Relaxed structures: LaB6

In LaB6, one La atom in 8 was replaced by Y or Ba. All runs used one cell of 56 atoms, in which the atoms and the lattice relaxed.

LaB6 (Pm-3m), relaxed in r2SCAN+D4 (VASP):
{"group": "Pm-3m", "cell": {"a": 4.139}, "sites": [["B", "6f", 0.1998, 0.5, 0.5], ["La", "1a", 0, 0, 0]]}

Y substituting for La in LaB6 (Pm-3m), 1 in 8, relaxed in PBEsol (VASP):
{"group": "Pm-3m", "cell": {"a": 8.248}, "sites": [["B", "24m", 0.0995, 0.2495, 0.2495], ["B", "24m", 0.2495, 0.2495, 0.4], ["La", "1b", 0.5, 0.5, 0.5], ["La", "3c", 0, 0.5, 0.5], ["La", "3d", 0, 0, 0.5], ["Y", "1a", 0, 0, 0]]}

Ba substituting for La in LaB6 (Pm-3m), 1 in 8, relaxed in PBEsol (VASP):
{"group": "Pm-3m", "cell": {"a": 8.286}, "sites": [["B", "24m", 0.1005, 0.2509, 0.2509], ["B", "24m", 0.2507, 0.2507, 0.4004], ["Ba", "1a", 0, 0, 0], ["La", "1b", 0.5, 0.5, 0.5], ["La", "3c", 0, 0.5, 0.5], ["La", "3d", 0, 0, 0.5]]}

Ba substituting for La in LaB6 (Pm-3m), 1 in 8, relaxed in r2SCAN+D4 (VASP):
{"group": "Pm-3m", "cell": {"a": 8.304}, "sites": [["B", "24m", 0.1006, 0.251, 0.251], ["B", "24m", 0.2507, 0.2507, 0.4003], ["Ba", "1a", 0, 0, 0], ["La", "1b", 0.5, 0.5, 0.5], ["La", "3c", 0, 0.5, 0.5], ["La", "3d", 0, 0, 0.5]]}
